Relaxed structures: PdAgF4

In PdAgF4, one F atom in 16 (2-fold site) was replaced by O, Cl or Se. All runs used one cell of 24 atoms, in which the atoms and the lattice relaxed.

PdAgF4 (C2/c), relaxed in r2SCAN:
{"group": "C2/c", "cell": {"a": 7.329, "b": 10.782, "c": 5.549, "beta": 130.38}, "sites": [["Ag", "4e", 0, 0.0957, 0.25], ["F", "8f", 0.1935, 0.2098, 0.7436], ["F", "8f", 0.2118, 0.4607, 0.7864], ["Pd", "4e", 0, 0.3374, 0.75]]}

PdAgF4 (C2/c), relaxed in PBEsol:
{"group": "C2/c", "cell": {"a": 7.293, "b": 11.109, "c": 5.354, "beta": 128.92}, "sites": [["Ag", "4e", 0, 0.0764, 0.25], ["F", "8f", 0.1916, 0.2024, 0.7418], ["F", "8f", 0.2044, 0.4476, 0.7673], ["Pd", "4e", 0, 0.3274, 0.75]]}

O substituting for F (2-fold site) in PdAgF4 (C2/c), 1 in 16, relaxed in r2SCAN:
24
Lattice="-0.0089 -5.4842 -4.1604 0.0128 5.4811 -4.1553 7.3286 0.0146 -0.1264" pbc="T T T"
O 4.205 -0.52 -7.46
Pd 2.843 0.836 -7.367
F 1.386 -0.615 -7.256
Ag 4.52 -1.621 -5.48
F 6.84 0.495 -5.411
F 2.276 -2.289 -5.263
F 6.767 -2.178 -5.23
Pd 0.914 -0.912 -5.219
F 2.426 0.381 -5.189
F 3.204 3.343 -5.22
Ag 0.926 3.638 -5.2
F 6.003 3.441 -5.129
F 4.242 -3.254 -3.432
Ag 6.44 -3.54 -3.18
Pd 6.396 0.827 -3.192
Ag 2.721 1.952 -3.234
F 0.471 2.154 -3.241
F 0.508 -0.596 -3.14
F 4.991 -0.613 -3.124
F 4.954 2.135 -3.062
F 1.352 -3.318 -2.926
F 3.078 0.537 -1.342
Pd 4.55 -0.751 -1.044
F 5.979 0.606 -0.961

O substituting for F (2-fold site) in PdAgF4 (C2/c), 1 in 16, relaxed in PBEsol:
24
Lattice="0.0612 -5.6233 -4.124 0.0435 5.6104 -4.1063 7.2328 -0.0113 -0.214" pbc="T T T"
O 4.277 -0.514 -7.422
Pd 2.908 0.814 -7.315
F 1.462 -0.618 -7.231
Ag 4.539 -1.722 -5.573
F 6.787 0.455 -5.396
F 6.732 -2.236 -5.264
F 2.347 -2.298 -5.238
Pd 0.968 -0.928 -5.164
F 3.173 3.484 -5.194
F 2.454 0.383 -5.148
Ag 0.942 3.629 -5.146
F 5.987 3.58 -5.101
F 4.272 -3.4 -3.385
Ag 6.434 -3.67 -3.234
F 4.927 -0.66 -3.157
Pd 6.333 0.766 -3.239
Ag 2.707 2.021 -3.231
F 0.499 2.13 -3.186
F 4.906 2.097 -3.179
F 0.527 -0.628 -3.057
F 1.397 -3.458 -2.941
F 3.046 0.581 -1.385
Pd 4.5 -0.739 -1.093
F 5.926 0.64 -1.055

Cl substituting for F (2-fold site) in PdAgF4 (C2/c), 1 in 16, relaxed in r2SCAN:
24
Lattice="-0.1312 -5.4633 -4.5044 -0.1866 5.3687 -4.3859 7.2278 -0.0355 0.1232" pbc="T T T"
F 0.773 -0.098 -7.824
Cl 3.864 -0.723 -7.735
Pd 2.397 1.022 -7.739
F 1.926 -2.624 -5.841
F 5.845 3.239 -5.507
F 6.313 -2.258 -5.389
Ag 4.105 -1.767 -5.402
Pd 0.718 -1.139 -5.425
F 3.025 2.907 -5.365
Ag 0.822 3.849 -5.308
F 2.374 -0.116 -5.132
F 6.735 0.471 -5.119
F 4.153 -3.162 -3.509
F 4.666 1.88 -3.472
Ag 2.432 1.516 -3.358
F 0.198 2.364 -3.441
F 5.001 -0.743 -3.281
Ag 6.382 -3.703 -3.21
Pd 6.231 0.803 -3.214
F 1.324 -2.856 -3.117
F 0.562 -0.231 -2.934
F 2.902 0.126 -1.449
F 5.704 0.66 -1.263
Pd 4.469 -0.979 -1.169

Cl substituting for F (2-fold site) in PdAgF4 (C2/c), 1 in 16, relaxed in PBEsol (doubtful: it relaxed to a cell whose proportions differ from the given one's by over 8%):
24
Lattice="0.1198 -5.5604 -4.4027 -0.0214 5.5255 -4.3556 7.1989 -0.0909 -0.2151" pbc="T T T"
Cl 4.382 -0.689 -7.769
Pd 2.784 0.869 -7.712
F 1.368 -0.507 -7.526
F 6.632 -2.227 -5.69
F 2.269 -2.355 -5.635
F 6.788 0.466 -5.595
F 3.178 3.205 -5.574
F 6.018 3.378 -5.649
Ag 4.439 -1.885 -5.537
Ag 1.006 3.653 -5.48
Pd 0.948 -0.906 -5.43
F 2.464 0.274 -5.181
F 4.217 -3.317 -3.696
Ag 6.416 -3.859 -3.469
Pd 6.315 0.772 -3.484
F 4.925 -0.653 -3.425
F 4.899 2.102 -3.397
F 0.491 2.232 -3.394
F 0.5 -0.57 -3.332
Ag 2.688 1.852 -3.349
F 1.376 -3.314 -3.143
F 3.033 0.311 -1.578
Pd 4.539 -0.897 -1.321
F 5.892 0.554 -1.316

Se substituting for F (2-fold site) in PdAgF4 (C2/c), 1 in 16, relaxed in r2SCAN:
24
Lattice="0.2851 -5.5102 -4.6022 -0.1525 5.4724 -4.5281 7.2038 -0.2647 -0.2278" pbc="T T T"
Se 4.395 -0.862 -8.164
Ag 6.359 0.841 -8.191
Pd 2.74 0.729 -8.014
F 1.341 -0.65 -7.523
F 6.818 -2.352 -5.95
F 2.884 3.261 -6.025
F 6.8 0.35 -5.926
F 5.672 3.112 -5.89
Ag 0.665 3.3 -5.88
Ag 4.595 -2.167 -5.808
Pd 1.013 -0.762 -5.555
F 2.395 -2.106 -5.513
F 2.377 0.58 -5.304
F 4.304 -3.436 -3.948
F 4.983 -0.764 -3.597
F 0.596 -0.634 -3.609
Pd 6.416 0.602 -3.624
F 0.608 2.232 -3.56
Ag 2.843 2.131 -3.478
F 5.068 1.978 -3.427
F 1.311 -3.432 -3.335
F 3.19 0.488 -1.711
Pd 4.496 -0.937 -1.458
F 6.017 0.341 -1.337

Se substituting for F (2-fold site) in PdAgF4 (C2/c), 1 in 16, relaxed in PBEsol:
24
Lattice="0.3724 -5.6469 -4.7227 -0.1874 5.4792 -4.4915 7.0852 -0.356 -0.2764" pbc="T T T"
Se 4.364 -1.09 -8.297
Ag 6.339 0.488 -8.313
Pd 2.758 0.536 -8.094
F 1.372 -0.789 -7.555
F 2.761 3.233 -6.069
F 6.712 -2.508 -6.027
Ag 4.525 -2.346 -5.952
F 6.68 0.202 -6.011
Ag 0.574 3.187 -6.008
F 5.535 3.048 -5.92
Pd 1.025 -0.818 -5.57
F 2.411 -2.164 -5.497
F 2.389 0.529 -5.339
F 4.35 -3.659 -4.117
Pd 6.341 0.499 -3.689
F 4.887 -0.829 -3.621
F 0.586 -0.66 -3.615
F 0.66 2.206 -3.618
F 5.048 1.919 -3.481
Ag 2.855 2.08 -3.528
F 1.375 -3.622 -3.428
F 3.127 0.459 -1.744
Pd 4.418 -0.982 -1.507
F 5.961 0.274 -1.379
